Relaxed structures: MgCdZnO3

Films of MgCdZnO3 with (11-20) faces were cut to different thicknesses. Each has the bulk's composition, and bare surfaces. The in-plane lattice was held at the bulk's, and all atoms relaxed.

The (11-20) surface of MgCdZnO3 (P3m1), 4.7 Å film, relaxed in PBE (Quantum ESPRESSO):
18
Lattice="7.8043 0 0 0 5.438 0 0 0 16.1405" pbc="T T F"
O 6.406 5.226 6.198
Cd 0.043 3.549 6.397
Zn 4.942 4.182 6.457
O 1.668 4.895 6.529
O 3.826 2.72 6.588
Mg 2.644 1.116 6.688
O 3.908 0.106 8.07
Cd 7.641 0.559 8.07
Zn 4.96 1.754 8.07
O 1.535 2.096 8.07
O 6.631 2.64 8.07
Mg 2.604 3.85 8.07
Mg 2.644 1.116 9.452
O 3.826 2.72 9.553
O 1.668 4.895 9.611
Cd 0.043 3.549 9.743
Zn 4.942 4.182 9.683
O 6.406 5.226 9.942

The (11-20) surface of MgCdZnO3 (P3m1), 6.3 Å film, relaxed in PBE (Quantum ESPRESSO):
24
Lattice="7.8043 0 0 0 5.438 0 0 0 17.7107" pbc="T T F"
Cd 0.003 3.633 6.229
O 6.319 0.019 6.348
O 1.613 4.897 6.494
O 3.801 2.688 6.551
Mg 2.602 1.111 6.767
Zn 5.01 4.145 6.828
Zn 5.18 1.424 7.345
O 6.504 2.801 7.742
O 3.867 0.071 7.969
Mg 2.628 3.813 7.993
Cd 7.764 0.51 8.059
O 1.534 2.078 8.141
O 1.534 4.797 9.57
Mg 2.628 1.094 9.718
O 3.867 2.79 9.742
Cd 7.764 3.229 9.652
O 6.504 0.082 9.969
Zn 5.18 4.143 10.366
Zn 5.01 1.426 10.882
Mg 2.602 3.83 10.944
O 1.613 2.178 11.217
O 3.801 5.407 11.16
O 6.319 2.738 11.363
Cd 0.003 0.914 11.482

The (11-20) surface of MgCdZnO3 (P3m1), 7.9 Å film, relaxed in PBE (Quantum ESPRESSO):
30
Lattice="7.8043 0 0 0 5.438 0 0 0 19.281" pbc="T T F"
O 6.258 5.321 6.163
O 3.833 2.596 6.331
Cd 0.083 3.575 6.271
Zn 4.995 4.005 6.469
O 1.624 4.943 6.514
Mg 2.6 1.157 6.746
Zn 5.221 1.318 7.144
O 6.525 2.655 7.645
O 3.865 0.165 8.04
Cd 0.003 0.534 7.969
O 1.526 2.18 8.059
Mg 2.577 3.924 8.113
Mg 2.757 1.275 9.64
O 3.698 3.069 9.64
Cd 7.691 3.203 9.64
Zn 4.853 4.559 9.64
O 1.549 4.932 9.64
O 6.588 5.227 9.64
O 3.865 0.165 11.241
O 1.526 2.18 11.222
Mg 2.577 3.924 11.168
Cd 0.003 0.534 11.312
O 6.525 2.655 11.636
Zn 5.221 1.318 12.137
Mg 2.6 1.157 12.535
Zn 4.995 4.005 12.811
O 1.624 4.943 12.767
O 3.833 2.596 12.95
Cd 0.083 3.575 13.01
O 6.258 5.321 13.118

The (11-20) surface of MgCdZnO3 (P3m1), 9.4 Å film, relaxed in PBE (Quantum ESPRESSO):
36
Lattice="7.8043 0 0 0 5.438 0 0 0 20.8512" pbc="T T F"
O 6.194 0.188 6.338
Cd 0.321 3.229 6.265
O 1.701 4.801 6.465
O 3.88 2.662 6.629
Zn 5.112 4.111 6.604
Mg 2.761 1.007 6.753
Zn 5.272 1.453 7.654
O 6.521 3.02 7.662
Cd 0.002 0.211 7.887
O 1.505 1.988 7.979
Mg 2.71 3.737 8.061
O 3.833 0.06 8.168
O 6.247 0.787 9.648
Cd 7.706 2.848 9.584
O 1.36 4.719 9.612
Mg 2.557 1.077 9.666
O 3.711 2.955 9.704
Zn 4.944 4.651 9.876
Zn 4.944 1.932 10.976
O 3.711 0.236 11.147
O 1.36 2 11.24
O 6.247 3.506 11.203
Mg 2.557 3.796 11.185
Cd 7.706 0.129 11.267
O 3.833 2.779 12.683
Mg 2.71 1.018 12.791
O 1.505 4.707 12.872
Cd 0.002 2.93 12.964
O 6.521 0.301 13.189
Zn 5.272 4.172 13.197
Mg 2.761 3.726 14.098
Zn 5.112 1.392 14.248
O 3.88 5.381 14.222
O 1.701 2.082 14.386
O 6.194 2.907 14.514
Cd 0.321 0.51 14.586
